Relaxed structures: HfSn3O8

Films of HfSn3O8 with (010) faces were cut to different thicknesses. Each has the bulk's composition, and bare surfaces. Indices refer to the conventional cell of the ordered crystal (Cmmm). On the tetragonal axes of the simpler crystal in which Sn and Hf aren't told apart, (010) is of the type {110}. The in-plane lattice was held at the bulk's, and all atoms relaxed.

The (010) surface of HfSn3O8 (Cmmm), 3.4 Å film, relaxed in PBE (VASP):
12
Lattice="6.8361 0 0 0 6.4824 0 0 0 15.6697" pbc="T T F"
O 0 0 6.54
O 0 3.241 6.53
Sn 3.418 0 7.835
Sn 0 1.618 7.835
O 2.163 1.673 7.835
O 4.673 1.673 7.835
Hf 3.418 3.241 7.835
O 2.163 4.809 7.835
O 4.673 4.809 7.835
Sn 0 4.865 7.835
O 0 0 9.13
O 0 3.241 9.14

The (010) surface of HfSn3O8 (Cmmm), 6.9 Å film, relaxed in PBE (VASP):
24
Lattice="6.8361 0 0 0 6.4824 0 0 0 19.0979" pbc="T T F"
O 0 0 6.284
O 0 3.241 6.337
Sn 0 1.599 7.474
Sn 0 4.883 7.474
O 2.144 1.623 7.74
O 4.692 1.623 7.74
O 2.144 4.859 7.74
O 4.692 4.859 7.74
Sn 3.418 0 8.112
Hf 3.418 3.241 8.129
O 0 0 8.978
O 0 3.241 9.039
O 3.418 0 10.12
O 3.418 3.241 10.059
Sn 0 0 10.986
Hf 0 3.241 10.969
O 1.274 1.623 11.357
O 5.562 1.623 11.357
O 1.274 4.859 11.357
O 5.562 4.859 11.357
Sn 3.418 1.599 11.624
Sn 3.418 4.883 11.624
O 3.418 0 12.814
O 3.418 3.241 12.761

The (010) surface of HfSn3O8 (Cmmm), 10.3 Å film, relaxed in PBE (VASP):
36
Lattice="6.8361 0 0 0 6.4824 0 0 0 22.5261" pbc="T T F"
O 0 0 6.501
O 0 3.241 6.479
Sn 0 1.621 7.676
O 2.159 1.621 7.679
O 4.677 1.621 7.679
Sn 0 4.861 7.676
O 2.159 4.862 7.679
O 4.677 4.862 7.679
Sn 3.418 0 7.902
Hf 3.418 3.241 7.963
O 0 0 9.19
O 0 3.241 9.164
O 3.418 0 9.936
O 3.418 3.241 9.927
Sn 0 0 11.263
Sn 3.418 1.601 11.263
O 1.367 1.651 11.263
O 5.469 1.651 11.263
Hf 0 3.241 11.263
O 1.367 4.831 11.263
O 5.469 4.831 11.263
Sn 3.418 4.882 11.263
O 3.418 0 12.59
O 3.418 3.241 12.599
O 0 0 13.336
O 0 3.241 13.362
Sn 3.418 0 14.624
Hf 3.418 3.241 14.563
O 2.159 1.621 14.847
O 4.677 1.621 14.847
O 2.159 4.862 14.847
O 4.677 4.862 14.847
Sn 0 1.621 14.85
Sn 0 4.861 14.85
O 0 0 16.025
O 0 3.241 16.047
